Relaxed structures: SbVC2

In SbVC2, every V atom was replaced by Nb or Ta. Each began in the structure of SbVC2, and the atoms and the lattice relaxed within its symmetry.

SbVC2 (P63mc), unstable to distortion according to a learned potential, relaxed in r2SCAN (VASP):
{"group": "P6_3mc", "cell": {"a": 3.333, "c": 11.557}, "sites": [["C", "2a", 0, 0, 0.4884], ["C", "2b", "1/3", "2/3", 0.2677], ["Sb", "2a", 0, 0, 0.1806], ["V", "2b", "1/3", "2/3", 0.4393]]}

SbVC2 (P63mc), unstable to distortion according to a learned potential, relaxed in LDA (VASP):
{"group": "P6_3mc", "cell": {"a": 3.297, "c": 11.444}, "sites": [["C", "2a", 0, 0, 0.4874], ["C", "2b", "1/3", "2/3", 0.2691], ["Sb", "2a", 0, 0, 0.1801], ["V", "2b", "1/3", "2/3", 0.4394]]}

SbNbC2 (P63mc), unstable to distortion according to a learned potential, relaxed in r2SCAN (VASP):
{"group": "P6_3mc", "cell": {"a": 3.394, "c": 15.653}, "sites": [["C", "2a", 0, 0, 0.4531], ["C", "2b", "1/3", "2/3", 0.2844], ["Nb", "2b", "1/3", "2/3", 0.4214], ["Sb", "2a", 0, 0, 0.2171]]}

SbNbC2 (P63mc), unstable to distortion according to a learned potential, relaxed in LDA (VASP) (doubtful: it relaxed to a cell whose proportions differ from the given one's by over 8%):
{"group": "P6_3mc", "cell": {"a": 3.352, "c": 14.279}, "sites": [["C", "2a", 0, 0, 0.4646], ["C", "2b", "1/3", "2/3", 0.279], ["Nb", "2b", "1/3", "2/3", 0.4272], ["Sb", "2a", 0, 0, 0.2053]]}

SbTaC2 (P63mc), relaxed in r2SCAN (VASP):
{"group": "P6_3mc", "cell": {"a": 3.391, "c": 15.82}, "sites": [["C", "2a", 0, 0, 0.4526], ["C", "2b", "1/3", "2/3", 0.2851], ["Sb", "2a", 0, 0, 0.2184], ["Ta", "2b", "1/3", "2/3", 0.4199]]}

SbTaC2 (P63mc), relaxed in LDA (VASP) (doubtful: it relaxed to a cell whose proportions differ from the given one's by over 8%):
{"group": "P6_3mc", "cell": {"a": 3.35, "c": 14.442}, "sites": [["C", "2a", 0, 0, 0.4641], ["C", "2b", "1/3", "2/3", 0.2798], ["Sb", "2a", 0, 0, 0.2066], ["Ta", "2b", "1/3", "2/3", 0.4255]]}

SbNbC2 (P63mc), held on the lattice of SbVC2, relaxed in r2SCAN (VASP):
{"group": "P6_3mc", "cell": {"a": 3.333, "c": 11.557}, "sites": [["C", "2a", 0, 0, 0.4988], ["C", "2b", "1/3", "2/3", 0.2586], ["Nb", "2b", "1/3", "2/3", 0.438], ["Sb", "2a", 0, 0, 0.1807]]}

SbNbC2 (P63mc), held on the lattice of SbVC2, relaxed in LDA (VASP):
{"group": "P6_3mc", "cell": {"a": 3.297, "c": 11.444}, "sites": [["C", "2a", 0, 0, 0.4985], ["C", "2b", "1/3", "2/3", 0.2591], ["Nb", "2b", "1/3", "2/3", 0.4378], ["Sb", "2a", 0, 0, 0.1806]]}
